Computed properties of HfZrN2 (I41/amd)

The starting structure is that of HfN (Fm-3m), with 1/2 of the Hf replaced by Zr in one ordered arrangement.

How was it computed?
We optimised the atoms and lattice with plane-wave PBEsol in Quantum ESPRESSO, keeping the symmetry. For comparison we relaxed it with the machine-learned potential PET-OMAD-S.

Computing times, on virtual CPUs of a shared server
Method | k-points | One run
PBEsol (Quantum ESPRESSO) | 11×11×11 | 2.4 min on 6 CPUs
PET-OMAD-S | n/a | under 1 s on 1 CPU
One run is the wall time to compute the 8-atom cell from scratch, at fixed geometry with those k-points, plus any analysis of its bands, orbitals and charges, which differs between methods.

The density of states is a broadened average over interpolated bands, and can be 20% or more from the value at the Fermi level itself.

Where are the atoms?
The crystal is tetragonal, I41/amd (No. 141, origin choice 1), with a = 4.526 Å, c = 9.047 Å. Its sites are N 8e (0, 0, 0.254); Zr 4a (0, 0, 0); Hf 4b (0, 0, 1/2).

What does the calculation predict?
Formation energy (eV/atom): PBEsol gives −1.967, PET-OMAD-S gives −1.961
Volume per atom (Å³): PBEsol gives 11.58, PET-OMAD-S gives 11.57
Bulk modulus (GPa): PET-OMAD-S gives 255
Density of states at E_F (states/eV per atom): PBEsol gives 0.30

It has no band gap in PBEsol, and the states at the Fermi level are mainly Zr d and Hf d.

What is known of its stability?
At 0 K, PET-OMAD-S finds no imaginary vibration in a supercell of 64 atoms.